Relaxed structures: Al2B3N4P

In Al2B3N4P, every P atom was replaced by As or Sb. Each began in the structure of Al2B3N4P, and the atoms and the lattice relaxed within its symmetry.

Al2B3N4P (Imm2), relaxed in LDA (Quantum ESPRESSO):
{"group": "Imm2", "cell": {"a": 2.87, "b": 2.877, "c": 20.78}, "sites": [["Al", "2b", 0, 0.5, 0.2019], ["Al", "2b", 0, 0.5, 0.591], ["B", "2b", 0, 0.5, 0.4143], ["B", "2b", 0, 0.5, 0.7976], ["B", "2b", 0, 0.5, 0.9953], ["N", "2a", 0, 0, 0.0351], ["N", "2a", 0, 0, 0.2575], ["N", "2a", 0, 0, 0.4549], ["N", "2a", 0, 0, 0.6464], ["P", "2a", 0, 0, 0.856]]}

Al2B3N4As (Imm2), relaxed in LDA (Quantum ESPRESSO):
{"group": "Imm2", "cell": {"a": 2.908, "b": 2.912, "c": 21.009}, "sites": [["Al", "2b", 0, 0.5, 0.1996], ["Al", "2b", 0, 0.5, 0.5913], ["As", "2a", 0, 0, 0.8559], ["B", "2b", 0, 0.5, 0.4186], ["B", "2b", 0, 0.5, 0.7929], ["B", "2b", 0, 0.5, 0.9976], ["N", "2a", 0, 0, 0.0365], ["N", "2a", 0, 0, 0.2542], ["N", "2a", 0, 0, 0.4579], ["N", "2a", 0, 0, 0.6455]]}

Al2B3N4Sb (Imm2), unstable to distortion according to a learned potential, relaxed in LDA (Quantum ESPRESSO):
{"group": "Imm2", "cell": {"a": 2.779, "b": 2.825, "c": 26.201}, "sites": [["Al", "2b", 0, 0.5, 0.4093], ["Al", "2b", 0, 0.5, 0.8201], ["B", "2b", 0, 0.5, 0.2466], ["B", "2b", 0, 0.5, 0.5503], ["B", "2b", 0, 0.5, 0.9867], ["N", "2a", 0, 0, 0.0204], ["N", "2a", 0, 0, 0.2742], ["N", "2a", 0, 0, 0.455], ["N", "2a", 0, 0, 0.8647], ["Sb", "2a", 0, 0, 0.6227]]}

Al2B3N4As (Imm2), held on the lattice of Al2B3N4P, relaxed in LDA (Quantum ESPRESSO):
{"group": "Imm2", "cell": {"a": 2.87, "b": 2.877, "c": 20.779}, "sites": [["Al", "2a", 0, 0, 0.1996], ["Al", "2a", 0, 0, 0.5912], ["As", "2b", 0, 0.5, 0.8561], ["B", "2a", 0, 0, 0.419], ["B", "2a", 0, 0, 0.7925], ["B", "2a", 0, 0, 0.9975], ["N", "2b", 0, 0.5, 0.0363], ["N", "2b", 0, 0.5, 0.2544], ["N", "2b", 0, 0.5, 0.4579], ["N", "2b", 0, 0.5, 0.6455]]}
